Relaxed structures: PbB2ZrO6

One point defect at a time was put into PbB2ZrO6: B vacancy; O vacancy; B interstitial. The perfect cell has 30 atoms. Its lattice was held, and the atoms relaxed.

A neutral B vacancy in PbB2ZrO6 (R-3), 30-atom cell, spin-polarized, relaxed in HSE06:
29
Lattice="2.5313 1.4615 5.6171 -5.0626 -2.9229 5.6171 7.594 -4.3844 0" pbc="T T T"
O 4.22 -1.77 1.38
O 4.552 -4.166 1.538
B 5.057 -2.879 1.51
Zr 2.555 -1.34 2.74
O 3.262 -5.378 3.856
O 8.003 -3.215 3.893
O 6.143 -4.698 4.046
B -0.095 -0.089 4.043
B 2.499 -4.274 4.112
O -1.877 -3.088 4.234
O 3.059 -3.023 4.188
O 0.8 -1.167 4.225
O 1.098 -4.398 4.305
Pb 0.035 -2.817 5.615
Pb 4.895 -3.058 5.713
Pb -4.911 -2.914 5.769
O 1.872 -2.725 7.046
O -0.681 -1.42 6.979
O 4.046 -4.445 7.081
O 1.344 -5.597 7.212
O -3.265 -3.033 7.228
B 2.509 -1.49 7.207
O 3.892 -1.445 7.246
O 1.787 -0.335 7.341
Zr -0.081 -0.072 8.316
Zr 2.584 -4.473 8.396
O -1.231 -3.074 9.567
O 0.96 -3.996 9.659
B 0.123 -2.923 9.691

A neutral B vacancy in PbB2ZrO6 (R-3), 30-atom cell, spin-polarized, relaxed in PBEsol:
29
Lattice="2.5351 1.4636 5.5205 -5.0702 -2.9273 5.5205 7.6052 -4.3909 0" pbc="T T T"
O 4.213 -1.778 1.365
O 4.571 -4.172 1.512
B 5.075 -2.88 1.483
Zr 2.527 -1.352 2.699
O 3.3 -5.408 3.841
O 8.035 -3.205 3.863
O 3.802 -0.172 3.929
O 6.173 -4.703 3.995
B 2.501 -4.304 4.035
B -0.072 -0.08 3.988
O -1.924 -3.088 4.148
O 3.035 -3.039 4.081
O 0.826 -1.161 4.144
O 1.104 -4.476 4.194
Pb 0.004 -2.852 5.543
Pb 4.971 -3.036 5.558
Pb -4.94 -2.897 5.624
O 1.888 -2.734 6.939
O -0.731 -1.406 6.895
O 4.077 -4.442 6.964
O 1.356 -5.591 7.067
O -3.261 -3.021 7.066
B 2.513 -1.485 7.071
O 3.896 -1.427 7.128
O 1.772 -0.331 7.179
Zr 2.631 -4.453 8.237
Zr -0.079 -0.072 8.182
O 0.95 -4 9.516
B 0.095 -2.934 9.542

A neutral B vacancy in PbB2ZrO6 (R-3), 30-atom cell, spin-polarized, relaxed in r2SCAN:
29
Lattice="2.5402 1.4666 5.5539 -5.0804 -2.9332 5.5539 7.6206 -4.3997 0" pbc="T T T"
O 4.229 -1.78 1.362
O 4.58 -4.173 1.516
B 5.083 -2.882 1.487
Zr 2.54 -1.349 2.714
O 3.292 -5.405 3.837
O 8.038 -3.221 3.869
O 3.83 -0.172 3.94
O 6.18 -4.714 4.023
B -0.083 -0.082 4.013
B 2.507 -4.304 4.061
O 3.046 -3.045 4.122
O 1.109 -4.462 4.23
O -1.914 -3.103 4.18
O 0.814 -1.162 4.177
Pb 4.961 -3.052 5.603
Pb 0.012 -2.851 5.57
Pb -4.94 -2.909 5.674
O -0.72 -1.415 6.921
O 4.077 -4.457 6.989
O 1.885 -2.733 6.982
O 1.35 -5.601 7.118
O -3.266 -3.028 7.122
B 2.518 -1.49 7.12
O 3.9 -1.44 7.169
O 1.786 -0.337 7.241
Zr -0.081 -0.072 8.227
Zr 2.627 -4.472 8.29
O 0.959 -4.007 9.575
B 0.106 -2.943 9.599

A neutral O vacancy in PbB2ZrO6 (R-3), 30-atom cell, relaxed in HSE06:
29
Lattice="2.5313 1.4615 5.6171 -5.0626 -2.9229 5.6171 7.594 -4.3844 0" pbc="T T T"
O 4.111 -2.15 1.623
B 5.039 -3.155 1.66
Zr 5.073 -5.801 2.798
Zr 2.559 -1.474 2.819
O 3.424 -5.345 3.91
B 2.493 -4.346 4.017
O 0.892 -1.045 4.048
O 3.726 -0.211 3.998
B -0.003 -0.005 4.039
O 1.153 -4.676 4.061
O 6.249 -4.655 4.064
O 8.03 -3.089 4.07
O 2.861 -3.041 4.111
Pb 0.05 -2.923 5.523
Pb 2.532 -7.299 5.622
Pb 5.358 -2.832 5.789
O -1.2 -1.051 7.134
O 1.621 -0.384 7.129
B 5.071 -5.816 7.18
O 4.099 -4.847 7.178
O -2.873 -2.757 7.17
O 2.041 -2.734 7.228
B 2.513 -1.443 7.193
O 3.856 -1.187 7.199
O 1.299 -5.708 7.261
Zr 2.503 -4.398 8.406
B 0.008 -2.888 9.623
O 0.467 -1.588 9.617
O 0.907 -3.923 9.682

A neutral O vacancy in PbB2ZrO6 (R-3), 30-atom cell, relaxed in PBEsol:
29
Lattice="2.5351 1.4636 5.5205 -5.0702 -2.9273 5.5205 7.6052 -4.3909 0" pbc="T T T"
B 5.046 -3.175 1.63
O 4.113 -2.165 1.583
Zr 5.088 -5.797 2.737
Zr 2.558 -1.482 2.776
O 3.433 -5.355 3.848
O 3.724 -0.208 3.946
O 1.154 -4.678 4.001
O 6.252 -4.655 4.017
B 2.5 -4.348 3.966
O 8.05 -3.09 4.015
O 0.891 -1.056 3.997
B -0.001 -0.007 3.991
O 2.88 -3.039 4.077
Pb 2.555 -7.295 5.509
Pb 0.026 -2.945 5.461
Pb 5.346 -2.847 5.685
B 5.082 -5.826 7.031
O 4.105 -4.851 7.022
O -2.874 -2.768 7.027
B 2.514 -1.443 7.046
O -1.192 -1.056 6.988
O 1.623 -0.375 6.981
O 1.302 -5.717 7.124
O 2.037 -2.739 7.088
O 3.866 -1.191 7.059
Zr 2.507 -4.404 8.259
O 0.91 -3.927 9.526
B 0.007 -2.886 9.471
O 0.465 -1.579 9.465

A neutral O vacancy in PbB2ZrO6 (R-3), 30-atom cell, relaxed in r2SCAN:
29
Lattice="2.5402 1.4666 5.5539 -5.0804 -2.9332 5.5539 7.6206 -4.3997 0" pbc="T T T"
B 5.055 -3.175 1.642
O 4.123 -2.166 1.594
Zr 5.096 -5.803 2.755
Zr 2.565 -1.483 2.79
O 3.437 -5.363 3.88
O 1.163 -4.688 4.021
O 6.275 -4.669 4.039
B 2.506 -4.36 3.989
O 8.064 -3.103 4.035
O 0.895 -1.05 4.018
O 3.74 -0.214 3.966
B 0.001 -0.007 4.013
O 2.883 -3.053 4.093
Pb 2.564 -7.312 5.54
Pb 0.025 -2.949 5.488
Pb 5.344 -2.85 5.711
O -1.203 -1.054 7.039
O 1.626 -0.386 7.033
B 5.093 -5.837 7.079
O 4.113 -4.87 7.07
O -2.872 -2.768 7.073
O 2.05 -2.741 7.133
B 2.519 -1.446 7.094
O 3.866 -1.19 7.103
O 1.299 -5.727 7.169
Zr 2.512 -4.414 8.309
B 0.008 -2.892 9.525
O 0.46 -1.589 9.519
O 0.91 -3.929 9.581

A neutral B interstitial in PbB2ZrO6 (R-3), 30-atom cell, spin-polarized, relaxed in HSE06:
31
Lattice="2.5313 1.4615 5.6171 -5.0626 -2.9229 5.6171 7.594 -4.3844 0" pbc="T T T"
O 4.711 -4.165 1.534
B 5.061 -2.848 1.646
O 4.155 -1.825 1.655
Zr 2.506 -1.379 2.8
O 0.615 -1.257 3.713
O 6.189 -4.502 3.825
O 2.821 -3.152 3.759
B -0.044 -0.062 3.805
O 8.157 -3.22 3.888
O 3.56 -5.416 3.99
B 2.581 -4.463 3.961
O -1.947 -3.048 4.087
O 1.307 -4.884 4.218
O 3.031 -0.414 4.485
B 4.134 -0.607 5.313
Pb 5.282 -2.995 5.494
Pb 2.262 -7.071 5.561
Pb 0.18 -2.856 5.613
O 3.826 -0.811 6.741
O 1.499 -0.492 6.943
B 2.536 -1.346 7.004
O 4.28 -4.765 7.142
O -1.107 -1.245 7.123
O -2.951 -2.71 7.204
O 2.409 -2.666 7.209
B -2.465 -1.452 7.156
O 1.328 -5.416 7.259
Zr 2.676 -4.374 8.371
Zr 0.048 -0.065 8.383
O 1.289 -3.832 9.724
B 0.417 -2.889 10.144

A neutral B interstitial in PbB2ZrO6 (R-3), 30-atom cell, spin-polarized, relaxed in PBEsol:
31
Lattice="2.5351 1.4636 5.5205 -5.0702 -2.9273 5.5205 7.6052 -4.3909 0" pbc="T T T"
O 4.725 -4.181 1.484
B 5.05 -2.851 1.611
O 4.136 -1.828 1.565
Zr 2.514 -1.371 2.749
O 0.605 -1.285 3.623
O 2.864 -3.134 3.727
O 6.188 -4.534 3.844
O 8.167 -3.235 3.82
B -0.045 -0.08 3.765
O 3.581 -5.429 3.933
B 2.617 -4.455 3.92
O 1.331 -4.862 4.185
O 2.959 -0.3 4.404
B 4.092 -0.538 5.172
Pb 5.29 -2.972 5.391
Pb 2.261 -7.049 5.522
Pb 0.181 -2.92 5.521
O 3.85 -0.861 6.588
O 1.516 -0.468 6.789
B 2.535 -1.352 6.873
O 4.269 -4.778 6.979
O -2.961 -2.73 7.014
B -2.474 -1.46 6.99
O -1.113 -1.237 6.971
O 2.38 -2.674 7.104
O 1.306 -5.399 7.197
Zr 0.062 -0.086 8.236
Zr 2.702 -4.381 8.254
O 0.606 -1.641 9.467
O 1.366 -3.872 9.692
B 0.422 -2.928 9.962

A neutral B interstitial in PbB2ZrO6 (R-3), 30-atom cell, spin-polarized, relaxed in r2SCAN:
31
Lattice="2.5402 1.4666 5.5539 -5.0804 -2.9332 5.5539 7.6206 -4.3997 0" pbc="T T T"
O 4.756 -4.18 1.502
B 5.071 -2.852 1.628
O 4.15 -1.839 1.594
Zr 2.505 -1.382 2.749
O 0.596 -1.275 3.636
O 2.83 -3.156 3.724
B -0.05 -0.073 3.786
B 2.613 -4.474 3.939
O 6.203 -4.532 3.857
O 8.182 -3.246 3.857
O 3.595 -5.424 3.955
O -1.933 -3.092 4.005
O 1.344 -4.901 4.222
O 2.981 -0.314 4.4
B 4.106 -0.573 5.177
Pb 5.288 -2.983 5.43
Pb 2.267 -7.077 5.544
Pb 0.18 -2.913 5.541
O 3.84 -0.841 6.613
O 1.507 -0.498 6.827
B 2.543 -1.356 6.908
B -2.477 -1.464 7.048
O -1.119 -1.242 7.03
O 4.282 -4.799 7.051
O -2.957 -2.732 7.057
O 1.311 -5.402 7.239
O 2.417 -2.673 7.157
Zr 2.703 -4.387 8.31
Zr 0.063 -0.077 8.286
O 1.37 -3.85 9.745
B 0.421 -2.922 10.023
